Tetragonal Ba4HfZrNb2O12 from first principles

Ba4HfZrNb2O12 was modelled from Ba2HfTiO6 (Pmm2; itself made from BaTiO3 by substitution) by replacing 50% of the Hf by Zr in an ordered pattern, then replacing Ti by Nb.

Method
Structure relaxed by PBE in a DFT program. Relaxed separately: the machine-learned potential SevenNet-0.

Computing times, on virtual CPUs of a shared Intel Xeon (Granite Rapids) server
Method | k-points | One run
PBE | 6×6×4 | 2.2 min on 1 CPU
r2SCAN | 6×6×4 | 3.1 min on 1 CPU
SevenNet-0 | n/a | under 1 s on 1 CPU
One run is the wall time to compute the 20-atom cell from scratch, at fixed geometry with those k-points, plus any analysis of its bands, orbitals and charges, which differs between methods.

The density of states is a broadened average over interpolated bands, and can be 20% or more from the value at the Fermi level itself.

Structure
{"space_group": "P4/mmm (No. 123)", "abc_angstrom": [5.894, 5.894, 8.349], "angles": [90, 90, 90], "sites": [["O", "4j", 0.2492, 0.2492, 0], ["O", "2h", 0.5, 0.5, 0.2555], ["O", "2g", 0, 0, 0.2545], ["O", "4k", 0.2498, 0.2498, 0.5], ["Nb", "1d", 0.5, 0.5, 0.5], ["Nb", "1b", 0, 0, 0.5], ["Ba", "4i", 0, 0.5, 0.2529], ["Zr", "1c", 0.5, 0.5, 0], ["Hf", "1a", 0, 0, 0]]}

Properties
Property | Method and value
Formation energy (eV/atom) | PBE gives −3.054, SevenNet-0 gives −3.055
Volume per atom (Å³) | PBE gives 14.50, SevenNet-0 gives 14.78
Bulk modulus (GPa) | SevenNet-0 gives 153
Density of states within 0.4 eV of E_F (states/eV per atom) | PBE gives 0.21

It has no band gap in PBE.

Stability
At 0 K, SevenNet-0 finds no imaginary vibration in a supercell of 80 atoms.